Relaxed structures: PdSe2

In PdSe2, a fraction x of the Se atoms was replaced by Te. Every composition used one cell of 12 atoms with 8 of these sites, and the atoms and the lattice relaxed.

PdTeSe (P213), relaxed in PBEsol:
{"group": "P2_13", "cell": {"a": 6.358}, "sites": [["Pd", "4a", 0.0087, 0.9913, 0.4913], ["Se", "4a", 0.1209, 0.1209, 0.1209], ["Te", "4a", 0.1274, 0.3726, 0.6274]]}

PdTe2 (Pa-3), relaxed in PBEsol:
{"group": "Pa-3", "cell": {"a": 6.573}, "sites": [["Pd", "4b", 0, 0, 0.5], ["Te", "8c", 0.1311, 0.1311, 0.1311]]}
